Relaxed structures: MoP

A uniaxial stress strained MoP along [0001]. Positive strain is tensile. The atoms and the rest of the lattice relaxed, so that the only stress is the imposed one.

MoP (P-6m2), relaxed in LDA (VASP):
{"group": "P-6m2", "cell": {"a": 3.198, "c": 3.161}, "sites": [["Mo", "1e", "2/3", "1/3", 0], ["P", "1b", 0, 0, 0.5]]}

MoP (P-6m2), -0.8% uniaxial strain along [0001], relaxed in LDA (VASP):
{"group": "P-6m2", "cell": {"a": 3.207, "c": 3.136}, "sites": [["Mo", "1e", "2/3", "1/3", 0], ["P", "1b", 0, 0, 0.5]]}

MoP (P-6m2), -1.6% uniaxial strain along [0001], relaxed in LDA (VASP):
{"group": "P-6m2", "cell": {"a": 3.215, "c": 3.11}, "sites": [["Mo", "1e", "2/3", "1/3", 0], ["P", "1b", 0, 0, 0.5]]}

MoP (P-6m2), -2.4% uniaxial strain along [0001], relaxed in LDA (VASP):
{"group": "P-6m2", "cell": {"a": 3.225, "c": 3.085}, "sites": [["Mo", "1e", "2/3", "1/3", 0], ["P", "1b", 0, 0, 0.5]]}

MoP (P-6m2), -2.4% uniaxial strain along [0001], other dimensions held, relaxed in LDA (VASP):
{"group": "P-6m2", "cell": {"a": 3.198, "c": 3.085}, "sites": [["Mo", "1e", "2/3", "1/3", 0], ["P", "1b", 0, 0, 0.5]]}
